LaGdTa2O8 (P2)

This crystal was built from GdTaO4 (P2/c) by making a 1 + 1 superlattice of Gd and La (001) planes.

Method
VASP relaxed the cell in PBEsol, with PBE PAW potentials (O, La, Gd, Ta_pv), a 520 eV cutoff, Gaussian smearing of 0.02 eV, at least 30 steps in each loop of a response to a field. That geometry also served for the hybrid HSE06 (VASP). A copy was also relaxed with the machine-learned potential MACE-MPA-0.

Computing times, on virtual CPUs of a shared AMD EPYC server
Method | k-points | One run
PBEsol (VASP) | 5×5×5 | 4.4 min on 12 CPUs
r2SCAN (VASP) | 5×5×5 | 14 min on 6 CPUs
mBEEF (VASP) | 5×5×5 | 10 min on 6 CPUs
HSE06 (VASP) | 3×3×3 | 28 min on 16 CPUs
MACE-MPA-0 | n/a | under 1 s on 1 CPU
One run is the wall time to compute the 12-atom cell from scratch, at fixed geometry with those k-points, plus any analysis of its bands, orbitals and charges, which differs between methods.

PBEsol: Without U the 4f levels lie too near the Fermi level. HSE06: An open 4f shell can settle in one of several states. The spins were started parallel, and another order may lie lower.

Structure
The crystal is monoclinic (P2). Its primitive cell in extended XYZ format, in Å:
12
Lattice="-5.2253 0 0.0021 0.6606 0 -5.3604 0 -5.5754 0" pbc="T T T"
O -3.316 -5.083 -4.73
O -1.262 -0.533 -0.549
O -0.919 -5.083 -3.309
O -3.633 -0.533 -2.129
O -3.443 -3.112 -2.722
O -1.096 -2.424 -2.66
O -0.791 -3.112 -5.317
O -3.799 -2.424 -0.018
La 0.165 -4.276 -1.34
Gd 0.495 -1.304 -4.02
Ta -2.447 -1.75 -1.339
Ta -2.117 -3.819 -4.019

Properties
Property | PBEsol | HSE06 | MACE-MPA-0
Band gap (eV) | 3.41 | 5.50 | n/a
Formation energy (eV/atom) | −3.329 | n/a | −3.416
Spin moment per atom (μB) | 0.58 | 0.58 | n/a
Volume per atom (Å³) | 13.01 | n/a | 13.55
Bulk modulus (GPa) | n/a | n/a | 131

In PBEsol the valence edge is mainly O p; the conduction edge is mainly Gd f.

Stability
At 0 K, MACE-MPA-0 finds no imaginary vibration in a supercell of 48 atoms.